Relaxed structures: GaAlNP

In GaAlNP, one Ga atom in 7 was replaced by Zn or Sn. All runs used one cell of 28 atoms, in which the atoms and the lattice relaxed.

Zn substituting for Ga in GaAlNP (R3m), 1 in 7, relaxed in PBE (VASP):
{"group": "R3", "cell": {"a": 9.308, "c": 17.717}, "sites": [["Al", "3a", 0, 0, 0.5873], ["Al", "9b", 0.0459, 0.2351, 0.2544], ["Al", "9b", 0.1406, 0.715, 0.5878], ["Ga", "9b", 0.051, 0.2386, 0.7273], ["Ga", "9b", 0.1392, 0.7113, 0.0602], ["N", "3a", 0, 0, 0.6938], ["N", "9b", 0.045, 0.2385, 0.3608], ["N", "9b", 0.1324, 0.717, 0.693], ["P", "3a", 0, 0, 0.1933], ["P", "9b", 0.0475, 0.2372, 0.8615], ["P", "9b", 0.1446, 0.7167, 0.1936], ["Zn", "3a", 0, 0, 0.0595]]}

Sn substituting for Ga in GaAlNP (R3m), 1 in 7, relaxed in PBE (VASP):
{"group": "R3", "cell": {"a": 9.518, "c": 17.528}, "sites": [["Al", "3a", 0, 0, 0.4149], ["Al", "9b", 0.0493, 0.8061, 0.0825], ["Al", "9b", 0.1381, 0.4238, 0.4138], ["Ga", "9b", 0.0422, 0.8104, 0.6066], ["Ga", "9b", 0.1455, 0.4349, 0.9385], ["N", "3a", 0, 0, 0.3065], ["N", "9b", 0.0513, 0.7977, 0.974], ["N", "9b", 0.1415, 0.4282, 0.3061], ["P", "3a", 0, 0, 0.797], ["P", "9b", 0.0499, 0.8123, 0.4721], ["P", "9b", 0.1448, 0.4303, 0.8035], ["Sn", "3a", 0, 0, 0.9406]]}
